BaSrSbVO6 (Pm)

BaSrSbVO6 was modelled from Ba2SbVO6 (Pm; itself made from BaSeO3 by substitution) by replacing 50% of the Ba by Sr in an ordered pattern.

We optimised the atoms and lattice with plane-wave PBEsol in our DFT code, keeping the symmetry. We then ran LDA+U (VASP; U = 4 eV on V d) on the result.

Computing times, on virtual CPUs of a shared Intel Xeon (Granite Rapids) server
Method | k-points | One run
PBEsol (our DFT code) | 8×5×5 | 3.6 min on 2 CPUs
LDA+U (VASP) | 8×5×5 | not given
r2SCAN (our DFT code) | 8×5×5 | 3 min on 4 CPUs
HSEsol (our DFT code) | 5×3×3 | 11 min on 2 CPUs
One run is the wall time to compute the 10-atom cell from scratch, at fixed geometry with those k-points, plus any analysis of its bands, orbitals and charges, which differs between methods.

A machine-learned potential finds that this structure, once disturbed, distorts and gains at least 6 meV per atom. The density of states is a broadened average over interpolated bands, and can be 20% or more from the value at the Fermi level itself. Bulk BaSrSbVO6 was computed with parallel spins. At its relaxed geometry under PBEsol, the lower of two antiparallel starts ends within 15 meV per magnetic atom, so the true order is left open.

Property | Method and value
Formation energy (eV/atom) | PBEsol gives −2.307
Spin moment per atom (μB) | PBEsol gives 0.07, LDA+U gives 0.07
Volume per atom (Å³) | PBEsol gives 16.44
Density of states within 0.4 eV of E_F (states/eV per atom) | PBEsol gives 0.15, LDA+U gives 0.10

It has no band gap in PBEsol, and the states at the Fermi level are mainly V d and O p.

The machine-learned potential PET-OMat-S relaxes the crystal into a higher symmetry, or very nearly so.

{"space_group": "Pm (No. 6)", "abc_angstrom": [3.917, 6.191, 7.045], "angles": [90, 105.74, 90], "sites": [["O", "2c", 0.1653, 0.2759, 0.3373], ["O", "2c", 0.8483, 0.2282, 0.698], ["O", "1b", 0.5209, 0.5, 0.0452], ["O", "1a", 0.4241, 0, 0.9161], ["V", "1a", 0.9677, 0, 0.836], ["Sb", "1b", 0.0667, 0.5, 0.1387], ["Sr", "1b", 0.3302, 0.5, 0.6589], ["Ba", "1a", 0.6633, 0, 0.3345]]}